Relaxed structures: In2Ga2P3As

One point defect at a time was put into In2Ga2P3As: P vacancy (site 2 of 2); In vacancy; As-on-In antisite. The perfect cell has 32 atoms. Its lattice was held, and the atoms relaxed.

A neutral P vacancy (site 2 of 2) in In2Ga2P3As (Cmm2), 32-atom cell, spin-polarized, relaxed in r2SCAN:
{"group": "Fmm2", "cell": {"a": 16.132, "b": 16.173, "c": 11.54}, "sites": [["As", "8c", 0, 0.2461, 0.3827], ["As", "8d", 0.2337, 0, 0.3785], ["Ga", "8c", 0, 0.1246, 0.9986], ["Ga", "8c", 0, 0.1283, 0.5158], ["Ga", "16e", 0.249, 0.125, 0.4996], ["In", "8d", 0.0923, 0, 0.2493], ["In", "8d", 0.1296, 0, 0.7526], ["In", "16e", 0.1284, 0.2459, 0.2464], ["P", "4a", 0, 0, 0.8831], ["P", "8b", 0.25, 0.25, 0.3869], ["P", "16e", 0.1248, 0.1224, 0.111], ["P", "16e", 0.1268, 0.1251, 0.6186]]}

A neutral P vacancy (site 2 of 2) in In2Ga2P3As (Cmm2), 32-atom cell, spin-polarized, relaxed in PBE:
{"group": "Fmm2", "cell": {"a": 16.299, "b": 16.354, "c": 11.644}, "sites": [["As", "8c", 0, 0.2473, 0.3823], ["As", "8d", 0.2346, 0, 0.3785], ["Ga", "8c", 0, 0.124, 0.9993], ["Ga", "8c", 0, 0.1291, 0.5145], ["Ga", "16e", 0.2493, 0.1251, 0.4998], ["In", "8d", 0.0929, 0, 0.2502], ["In", "8d", 0.1289, 0, 0.7519], ["In", "16e", 0.1286, 0.2462, 0.2461], ["P", "4a", 0, 0, 0.8832], ["P", "8b", 0.25, 0.25, 0.3866], ["P", "16e", 0.1246, 0.1224, 0.112], ["P", "16e", 0.1268, 0.1251, 0.6183]]}

A neutral In vacancy in In2Ga2P3As (Cmm2), 32-atom cell, spin-polarized, relaxed in r2SCAN:
31
Lattice="0 8.066 5.7699 0 -8.066 5.7699 8.0866 0 -5.7699" pbc="T T T"
Ga 6.037 0.027 -2.87
P 4.001 0.005 -1.568
In 4.051 -1.989 0.031
In 3.827 1.982 0.039
P 5.976 2.013 1.464
P 6.305 -6.065 1.589
P 2.015 -1.984 1.571
P 6.088 -2.044 1.584
P 1.782 2.001 1.589
P 6.072 6.082 1.571
Ga 1.959 -4.075 2.808
Ga 6.064 0.05 2.838
Ga 6.127 3.991 2.808
Ga 6.127 -4.067 2.894
Ga 2.049 0.027 2.9
Ga 1.959 3.999 2.894
P 0 -4.376 4.151
As 4.003 -4.047 4.195
P 4.085 0.005 4.202
As 4.083 4.019 4.195
As 0 -0.13 4.273
P 0 4.151 4.275
In 0 -2.317 5.787
In 4.036 -1.989 5.801
In 0 2.04 5.776
In 4.26 1.982 5.809
In 0 6.279 5.794
P 2.111 2.013 7.234
P 1.998 -2.044 7.354
Ga 2.023 0.05 8.608
As 0 0.429 10.003

A neutral In vacancy in In2Ga2P3As (Cmm2), 32-atom cell, spin-polarized, relaxed in PBE:
31
Lattice="0 8.1497 5.8222 0 -8.1497 5.8222 8.177 0 -5.8222" pbc="T T T"
Ga 6.096 0.034 -2.911
P 4.048 0.006 -1.58
In 4.097 -2.01 0.036
In 3.893 2 0.052
P 6.058 2.033 1.493
P 6.371 -6.133 1.573
P 6.157 -2.064 1.595
P 2.038 -2.005 1.578
P 1.806 2.017 1.573
P 6.14 6.145 1.578
Ga 1.967 -4.109 2.842
Ga 6.21 4.041 2.842
Ga 6.199 -4.121 2.904
Ga 2.081 0.034 2.911
Ga 6.144 0.045 2.881
Ga 1.978 4.029 2.904
P 0 -4.399 4.211
As 4.051 -4.093 4.231
P 4.129 0.006 4.243
As 4.126 4.057 4.231
As 0 -0.115 4.296
P 0 4.179 4.304
In 0 -2.316 5.836
In 0 2.061 5.83
In 0 6.322 5.838
In 4.08 -2.01 5.858
In 4.284 2 5.874
P 2.119 2.033 7.315
P 2.02 -2.064 7.417
Ga 2.033 0.045 8.703
As 0 0.435 10.136

A neutral As-on-In antisite in In2Ga2P3As (Cmm2), 32-atom cell, relaxed in r2SCAN:
32
Lattice="0 8.066 5.7699 0 -8.066 5.7699 8.0866 0 -5.7699" pbc="T T T"
Ga 6.024 -0.025 -2.886
P 4.037 -0.012 -1.56
In 4.062 -1.993 0.028
In 4.003 1.978 0.02
P 6.047 2.013 1.538
P 6.085 -6.086 1.596
P 2.04 -2.009 1.55
P 6.087 -2.021 1.575
P 2.002 1.98 1.596
P 6.046 6.057 1.55
Ga 1.992 -4.032 2.822
Ga 6.095 4.034 2.822
Ga 6.111 -4.04 2.876
Ga 2.062 -0.025 2.883
Ga 6.022 0.02 2.866
Ga 1.976 4.026 2.876
P 0 -4.036 4.103
As 4.031 -4.04 4.198
As 0 -0.017 4.218
P 4.049 -0.012 4.21
As 4.055 4.026 4.198
P 0 4.063 4.225
As 0 -5.96 5.828
In 0 -2.098 5.768
In 4.024 -1.993 5.797
In 0 2.047 5.789
In 4.083 1.978 5.79
In 0 6.067 5.815
P 2 -2.021 7.345
P 2.04 2.013 7.308
Ga 2.064 0.02 8.636
As 0 0.094 10.02

A neutral As-on-In antisite in In2Ga2P3As (Cmm2), 32-atom cell, relaxed in PBE:
32
Lattice="0 8.1497 5.8222 0 -8.1497 5.8222 8.177 0 -5.8222" pbc="T T T"
Ga 6.089 -0.02 -2.918
P 4.084 -0.009 -1.571
In 4.103 -2.012 0.03
In 4.054 2 0.023
P 6.156 -6.142 1.598
P 2.058 -2.032 1.565
P 6.151 -2.04 1.584
P 2.021 2.008 1.598
P 6.117 2.035 1.552
P 6.119 6.118 1.565
Ga 2.01 -4.076 2.855
Ga 6.182 -4.079 2.898
Ga 2.088 -0.02 2.904
Ga 6.084 0.019 2.889
Ga 1.995 4.07 2.898
Ga 6.167 4.074 2.855
P 0 -4.094 4.17
As 4.079 -4.081 4.238
As 4.098 4.069 4.238
As 0 -0.017 4.254
P 4.093 -0.009 4.252
P 0 4.102 4.264
In 0 -2.115 5.828
In 4.123 2 5.845
In 0 2.068 5.844
As 0 -6.032 5.874
In 4.074 -2.012 5.852
In 0 6.126 5.866
P 2.026 -2.04 7.406
P 2.06 2.035 7.374
Ga 2.093 0.019 8.712
As 0 0.086 10.103
